Crystal record: Hf4SnPN2 (P-6m2)

Hf4SnPN2 was built from Ti4SnPN2 (P-6m2) by replacing Ti by Hf.

How was it computed?
r2SCAN: meta-GGA DFT, gave the structure
HSE06: hybrid DFT, relaxed for itself

Computing times, on virtual CPUs of a shared AMD EPYC server
Method | k-points | One run
r2SCAN | 13×13×3 | 71 s on 1 CPU
r2SCAN+SOC | 13×13×3 | 84 s on 2 CPUs
HSE06 | 11×11×3 | 34 s on 8 CPUs
HISS | 11×11×3 | 36 s on 8 CPUs
One run is the wall time to compute the 8-atom cell from scratch, at fixed geometry with those k-points, plus any analysis of its bands, orbitals and charges, which differs between methods.

The formation energy's elemental references include orthorhombic P. The resistivity is only the part that phonons cause in a perfect, ordered crystal, by the Boltzmann equation with harmonic phonons and no thermal expansion. In tests, half of 74 compounds measured 1.1 to 2 times r2SCAN's value, or 1.2 to 2.1 times PBEsol's, in part from their defects. A quarter measured more, carbides often several times as much, and a few about a third less than was computed. Spin-orbit coupling is left out, and can matter with Hf: in tests with Ta, W, Re, Ir and Pt, leaving it out put the resistivity 4 to 36% low. The mean over directions is the inverse of the mean conductivity, and is near a polycrystal's value. HSE06 tends to make a metal's bands too wide and its moments too large, so a GGA is often nearer to measurement.

What does the calculation predict?
Formation energy (eV/atom): r2SCAN gives −1.323, HSE06 gives −1.275
Volume per atom (Å³): r2SCAN gives 15.64, HSE06 gives 15.62
Resistivity from phonons at 300 K (mean over directions), in μΩ cm: r2SCAN gives 21.0
Bulk modulus (GPa): HSE06 gives 178

It has no band gap in r2SCAN, and the states at the Fermi level are mainly Hf d. It has none in HSE06 or HISS either.

What is known of its stability?
At 0 K, r2SCAN finds no imaginary vibration in a supercell of 400 atoms.

Where are the atoms?
The crystal is hexagonal (P-6m2). Its primitive cell in JSON:
{"lattice_angstrom": [[3.3243, 0.0, 0.0], [-1.6622, 2.879, 0.0], [0.0, 0.0, 13.0712]], "species": ["N", "N", "P", "Hf", "Hf", "Hf", "Hf", "Sn"], "fractional": [[0.6667, 0.3333, 0.2711], [0.6667, 0.3333, 0.7289], [0.3333, 0.6667, 0.5], [0.0, 0.0, 0.3654], [0.0, 0.0, 0.6346], [0.3333, 0.6667, 0.1792], [0.3333, 0.6667, 0.8208], [0.0, 0.0, 0.0]]}